Relaxed structures: GeTe

Films of GeTe with (11-20) faces were cut to different thicknesses. Each has the bulk's composition, and bare surfaces. The in-plane lattice was held at the bulk's, and all atoms relaxed.

GeTe (R3m), relaxed in PBE (VASP):
{"group": "R3m", "cell": {"a": 4.226, "c": 10.904}, "sites": [["Ge", "3a", 0, 0, 0.005], ["Te", "3a", 0, 0, 0.474]]}

The (11-20) surface of GeTe (R3m), 4.2 Å film, relaxed in PBE (VASP):
4
Lattice="6.0849 0.0052 0 -0.2171 4.3721 0 0 0 15.1117" pbc="T T F"
Te 0.022 2.092 6.454
Ge 2.94 2.1 6.896
Ge -0.211 4.283 8.216
Te 2.956 4.28 8.657

The (11-20) surface of GeTe (R3m), 8.4 Å film, relaxed in PBE (VASP):
8
Lattice="6.0849 0.0052 0 -0.2171 4.3721 0 0 0 19.3352" pbc="T T F"
Te 0.079 2.085 6.395
Ge 2.861 2.098 6.796
Ge 5.867 4.3 8.19
Te 2.985 4.276 8.573
Te 0.051 2.087 10.763
Ge 2.933 2.112 11.146
Ge 5.795 4.287 12.539
Te 3.013 4.274 12.94

The (11-20) surface of GeTe (R3m), 12.7 Å film, relaxed in PBE (VASP):
12
Lattice="6.0849 0.0052 0 -0.2171 4.3721 0 0 0 23.5587" pbc="T T F"
Te 0.101 2.075 6.375
Ge 2.863 2.088 6.751
Ge -0.193 4.294 8.19
Te 2.998 4.26 8.539
Te 0.049 2.091 10.692
Ge 2.852 2.138 11.03
Ge 5.786 4.326 12.529
Te 2.983 4.28 12.867
Te 0.064 2.071 15.019
Ge 2.958 2.11 15.369
Ge 5.797 4.276 16.807
Te 3.035 4.264 17.184

The (11-20) surface of GeTe (R3m), 16.9 Å film, relaxed in PBE (VASP):
16
Lattice="6.0849 0.0052 0 -0.2171 4.3721 0 0 0 27.7822" pbc="T T F"
Te 0.112 2.057 6.355
Ge 2.866 2.071 6.715
Ge -0.18 4.275 8.178
Te 3.009 4.236 8.508
Te 0.058 2.091 10.67
Ge 2.842 2.16 10.963
Ge 5.805 4.349 12.544
Te 2.988 4.274 12.83
Te 0.054 2.085 14.952
Ge 2.871 2.16 15.238
Ge 5.776 4.349 16.819
Te 2.992 4.28 17.112
Te 0.075 2.048 19.274
Ge 2.971 2.092 19.604
Ge 5.8 4.26 21.067
Te 3.046 4.245 21.427
